Relaxed structures: ScAl2

One point defect at a time was put into ScAl2: Al vacancy; Al-on-Sc antisite. The perfect cell has 24 atoms. Its lattice was held, and the atoms relaxed.

A neutral Al-on-Sc antisite in ScAl2 (Fd-3m), 24-atom cell, relaxed in r2SCAN:
{"group": "P-43m", "cell": {"a": 7.557}, "sites": [["Al", "1a", 0, 0, 0], ["Al", "4e", 0.3761, 0.3761, 0.6239], ["Al", "12i", 0.1279, 0.1279, 0.6205], ["Sc", "3c", 0, 0.5, 0.5], ["Sc", "4e", 0.2417, 0.2417, 0.2417]]}
